Relaxed structures: ScAl2B3N6

One point defect at a time was put into ScAl2B3N6: B vacancy (site 2 of 3); B interstitial. The perfect cell has 36 atoms. Its lattice was held, and the atoms relaxed.

ScAl2B3N6 (Cm), relaxed in r2SCAN:
{"group": "Cm", "cell": {"a": 10.974, "b": 2.879, "c": 6.698, "beta": 104.85}, "sites": [["Al", "2a", 0.2754, 0, 0.0478], ["Al", "2a", 0.406, 0.5, 0.7682], ["B", "2a", 0.0537, 0.5, 0.1141], ["B", "2a", 0.0994, 0.5, 0.739], ["B", "2a", 0.451, 0.5, 0.395], ["N", "2a", 0.0015, 0.5, 0.8776], ["N", "2a", 0.0673, 0, 0.5998], ["N", "2a", 0.1353, 0, 0.1601], ["N", "2a", 0.2485, 0.5, 0.861], ["N", "2a", 0.3402, 0.5, 0.4865], ["N", "2a", 0.4481, 0, 0.2468], ["Sc", "2a", 0.2137, 0, 0.464]]}

ScAl2B3N6 (Cm), relaxed in r2SCAN+D3(BJ)-ATM:
{"group": "Cm", "cell": {"a": 10.964, "b": 2.871, "c": 6.678, "beta": 104.87}, "sites": [["Al", "2a", 0.2755, 0, 0.0481], ["Al", "2a", 0.4061, 0.5, 0.7681], ["B", "2a", 0.0539, 0.5, 0.1145], ["B", "2a", 0.0991, 0.5, 0.7387], ["B", "2a", 0.4509, 0.5, 0.3944], ["N", "2a", 0.0016, 0.5, 0.8778], ["N", "2a", 0.0669, 0, 0.5998], ["N", "2a", 0.1355, 0, 0.1605], ["N", "2a", 0.2485, 0.5, 0.8603], ["N", "2a", 0.3401, 0.5, 0.4859], ["N", "2a", 0.4482, 0, 0.2467], ["Sc", "2a", 0.2138, 0, 0.4652]]}

A neutral B vacancy (site 2 of 3) in ScAl2B3N6 (Cm), 36-atom cell, spin-polarized, relaxed in r2SCAN:
35
Lattice="1.7427 0 -6.4675 -5.4871 4.3189 -0.0216 5.4871 4.3189 0.0216" pbc="T T T"
Al -0.935 4.319 -6.39
Al 4.66 2.911 -6.223
Al 4.66 5.727 -6.223
N 0.848 4.319 -5.756
B 2.153 1.429 -5.67
B 2.153 7.209 -5.67
B 2.386 4.319 -5.62
N -2.52 4.319 -5.404
N 2.988 2.92 -5.267
N 2.988 5.718 -5.267
N 0.702 1.348 -4.892
N 0.702 7.29 -4.892
B 5.972 4.319 -3.894
B 0.401 2.301 -3.782
B 0.401 6.337 -3.782
N -0.887 2.836 -3.444
Sc -2.172 4.319 -3.425
N -0.887 5.802 -3.444
N 4.651 4.319 -3.206
Sc 3.196 2.921 -3.142
Sc 3.196 5.717 -3.142
N 1.265 2.549 -2.662
N 1.265 6.088 -2.662
N -4.047 4.319 -2.584
B 1.553 1.361 -1.726
B 1.553 7.277 -1.726
Al -0.357 2.883 -1.627
Al -0.357 5.755 -1.627
Al 4.917 4.319 -1.358
N -2.524 2.845 -1.027
N -2.524 5.793 -1.027
N 3.156 4.319 -0.885
N 0.283 1.456 -0.71
N 0.283 7.182 -0.71
N -0.137 4.319 -0.478

A neutral B vacancy (site 2 of 3) in ScAl2B3N6 (Cm), 36-atom cell, spin-polarized, relaxed in PBEsol:
35
Lattice="1.741 0 -6.4134 -5.5163 4.2932 -0.0308 5.5163 4.2932 0.0308" pbc="T T T"
Al -0.951 4.293 -6.308
Al 4.669 2.892 -6.163
Al 4.669 5.694 -6.163
N 0.836 4.293 -5.68
B 2.166 1.426 -5.602
B 2.166 7.161 -5.602
B 2.381 4.293 -5.532
N -2.554 4.293 -5.336
N 2.988 2.891 -5.198
N 2.988 5.695 -5.198
N 0.705 1.334 -4.872
N 0.705 7.253 -4.872
B 6.004 4.293 -3.88
B 0.397 2.296 -3.776
B 0.397 6.29 -3.776
N -0.898 2.825 -3.448
N -0.898 5.762 -3.448
Sc -2.189 4.293 -3.349
N 4.67 4.293 -3.204
Sc 3.212 2.902 -3.063
Sc 3.212 5.684 -3.063
N 1.263 2.545 -2.655
N 1.263 6.041 -2.655
N -4.098 4.293 -2.584
B 1.549 1.352 -1.72
B 1.549 7.234 -1.72
Al -0.359 2.873 -1.626
Al -0.359 5.713 -1.626
Al 4.961 4.293 -1.353
N -2.539 2.835 -1.052
N -2.539 5.752 -1.052
N 3.17 4.293 -0.916
N 0.305 1.453 -0.7
N 0.305 7.133 -0.7
N -0.152 4.293 -0.442

A neutral B vacancy (site 2 of 3) in ScAl2B3N6 (Cm), 36-atom cell, spin-polarized, relaxed in r2SCAN+D3(BJ)-ATM:
35
Lattice="1.7404 0 -6.4473 -5.4821 4.3069 -0.0222 5.4821 4.3069 0.0222" pbc="T T T"
Al -0.934 4.307 -6.365
Al 4.656 2.903 -6.203
Al 4.656 5.711 -6.203
N 0.845 4.307 -5.73
B 2.153 1.427 -5.649
B 2.384 4.307 -5.596
B 2.153 7.187 -5.649
N -2.518 4.307 -5.384
N 2.986 2.909 -5.247
N 2.986 5.704 -5.247
N 0.702 1.344 -4.881
N 0.702 7.269 -4.881
B 5.966 4.307 -3.886
B 0.4 2.298 -3.774
B 0.4 6.316 -3.774
N -0.887 2.83 -3.438
Sc -2.173 4.307 -3.408
N -0.887 5.783 -3.438
N 4.647 4.307 -3.201
Sc 3.193 2.914 -3.122
Sc 3.193 5.7 -3.122
N 1.262 2.547 -2.655
N 1.262 6.067 -2.655
N -4.049 4.307 -2.578
B 1.549 1.358 -1.721
B 1.549 7.256 -1.721
Al -0.357 2.878 -1.624
Al -0.357 5.736 -1.624
Al 4.917 4.307 -1.356
N -2.52 2.838 -1.028
N -2.52 5.776 -1.028
N 3.153 4.307 -0.89
N 0.285 1.453 -0.708
N 0.285 7.16 -0.708
N -0.139 4.307 -0.471

A neutral B interstitial in ScAl2B3N6 (Cm), 36-atom cell, relaxed in r2SCAN:
37
Lattice="1.7427 0 -6.4675 -5.4871 4.3189 -0.0216 5.4871 4.3189 0.0216" pbc="T T T"
Al -0.972 4.483 -6.155
Al 4.63 2.967 -6.068
Al 4.712 5.822 -5.957
B 2.092 4.247 -5.854
B 1.975 6.754 -5.938
B 2.139 1.622 -5.763
N 2.897 3.041 -5.375
N 2.943 5.818 -5.374
N -2.516 4.777 -5.265
N 0.74 6.87 -5.176
N 0.774 4.333 -4.957
N 0.727 1.704 -4.811
B 0.452 5.695 -4.364
B 0.563 3.07 -3.957
B 0.434 0.689 -3.659
Sc -3.023 3.197 -3.734
Sc 2.806 4.596 -3.679
Sc 2.918 1.759 -3.577
N -0.813 3.089 -3.391
N 4.707 4.39 -3.344
N -0.548 5.663 -3.35
B -1.221 4.414 -3.187
N -4.026 4.864 -2.694
N 1.593 3.15 -2.607
N 1.875 5.845 -2.344
B 1.545 1.643 -1.648
B 1.657 4.434 -1.6
Al -0.82 2.97 -1.498
Al 4.875 4.38 -1.488
Al -0.743 5.819 -1.511
B 1.726 6.899 -1.393
N 0.238 4.396 -0.85
N -2.561 5.916 -0.897
N 0.33 7.209 -0.856
N 0.195 1.594 -0.812
N -2.527 2.969 -0.665
N 3.059 4.398 -0.698

A neutral B interstitial in ScAl2B3N6 (Cm), 36-atom cell, relaxed in PBEsol:
37
Lattice="1.741 0 -6.4134 -5.5163 4.2932 -0.0308 5.5163 4.2932 0.0308" pbc="T T T"
Al -0.974 4.457 -6.081
Al 4.646 2.961 -5.982
Al 4.717 5.784 -5.888
B 1.977 6.73 -5.885
B 2.11 4.262 -5.784
B 2.137 1.623 -5.703
N 2.899 3.021 -5.316
N 2.928 5.749 -5.334
N -2.543 4.734 -5.214
N 0.749 6.845 -5.116
N 0.788 4.314 -4.892
N 0.751 1.692 -4.786
B 0.496 5.676 -4.266
B 0.576 3.047 -3.921
B 0.468 0.662 -3.658
Sc -3.029 3.158 -3.713
Sc 2.833 4.542 -3.624
Sc 2.919 1.738 -3.529
N -0.824 3.056 -3.392
N 4.742 4.364 -3.371
N -0.579 5.642 -3.321
B -1.242 4.385 -3.193
N -4.05 4.802 -2.667
N 1.575 3.109 -2.577
N 1.844 5.807 -2.36
B 1.544 1.648 -1.632
B 1.642 4.405 -1.589
Al -0.834 2.95 -1.488
Al 4.899 4.361 -1.496
Al -0.767 5.795 -1.482
B 1.717 6.885 -1.406
N -2.585 5.887 -0.893
N 0.332 7.182 -0.853
N 0.199 1.584 -0.803
N 0.234 4.372 -0.845
N -2.554 2.95 -0.679
N 3.056 4.377 -0.721

A neutral B interstitial in ScAl2B3N6 (Cm), 36-atom cell, relaxed in r2SCAN+D3(BJ)-ATM:
37
Lattice="1.7404 0 -6.4473 -5.4821 4.3069 -0.0222 5.4821 4.3069 0.0222" pbc="T T T"
Al -0.968 4.471 -6.132
Al 4.626 2.961 -6.044
Al 4.707 5.806 -5.936
B 1.973 6.741 -5.919
B 2.091 4.24 -5.834
B 2.135 1.616 -5.744
N 2.895 3.032 -5.357
N 2.939 5.8 -5.359
N -2.515 4.758 -5.249
N 0.741 6.857 -5.156
N 0.774 4.322 -4.94
N 0.73 1.697 -4.798
B 0.458 5.683 -4.343
B 0.563 3.059 -3.944
B 0.438 0.68 -3.652
Sc -3.017 3.184 -3.722
Sc 2.806 4.579 -3.665
Sc 2.914 1.752 -3.563
N -0.813 3.076 -3.384
N 4.704 4.371 -3.343
N -0.551 5.649 -3.339
B -1.22 4.4 -3.179
N -4.023 4.843 -2.683
N 1.588 3.137 -2.597
N 1.868 5.828 -2.342
B 1.541 1.642 -1.643
B 1.652 4.422 -1.595
Al -0.822 2.962 -1.493
Al 4.87 4.369 -1.487
Al -0.746 5.805 -1.504
B 1.722 6.885 -1.392
N -2.559 5.901 -0.893
N 0.329 7.192 -0.855
N 0.193 1.59 -0.81
N 0.236 4.384 -0.849
N -2.526 2.962 -0.665
N 3.056 4.387 -0.7
